Relaxed structures: NbPd2

In NbPd2, a fraction x of the Pd atoms was replaced by Co. Every composition used one cell of 6 atoms with 4 of these sites, and the atoms and the lattice relaxed.

NbPd2 (C2/m), relaxed in PBEsol (our DFT code):
{"group": "C2/m", "cell": {"a": 4.81, "b": 8.348, "c": 2.806, "beta": 125.66}, "sites": [["Nb", "2a", 0, 0, 0], ["Pd", "4g", 0, 0.3337, 0]]}

NbPd2 (C2/m), relaxed in vdW-DF3-opt2 (Quantum ESPRESSO):
{"group": "C2/m", "cell": {"a": 4.84, "b": 8.403, "c": 2.829, "beta": 125.73}, "sites": [["Nb", "2a", 0, 0, 0], ["Pd", "4g", 0, 0.3339, 0]]}

NbPd2 (started in C2/m), relaxed in HSE06 (our DFT code):
{"group": "Immm", "cell": {"a": 2.833, "b": 3.898, "c": 8.393}, "sites": [["Nb", "2a", 0, 0, 0], ["Pd", "4i", 0, 0, 0.334]]}

Nb2CoPd3 (C2), relaxed in r2SCAN (our DFT code):
{"group": "C2", "cell": {"a": 4.725, "b": 8.394, "c": 4.715, "beta": 106.78}, "sites": [["Co", "2b", 0, 0.8417, 0.5], ["Nb", "2a", 0, 0.9922, 0], ["Nb", "2b", 0, 0.4982, 0.5], ["Pd", "2a", 0, 0.3317, 0], ["Pd", "2a", 0, 0.6683, 0], ["Pd", "2b", 0, 0.1679, 0.5]]}

NbCoPd (Imm2), relaxed in PBEsol (our DFT code):
{"group": "Imm2", "cell": {"a": 3.028, "b": 3.286, "c": 8.518}, "sites": [["Co", "2a", 0, 0, 0.6517], ["Nb", "2a", 0, 0, 0.0164], ["Pd", "2a", 0, 0, 0.3319]]}

NbCoPd (Imm2), relaxed in vdW-DF3-opt2 (Quantum ESPRESSO):
{"group": "Imm2", "cell": {"a": 3.067, "b": 3.273, "c": 8.595}, "sites": [["Co", "2a", 0, 0, 0.6507], ["Nb", "2a", 0, 0, 0.0172], ["Pd", "2a", 0, 0, 0.3321]]}
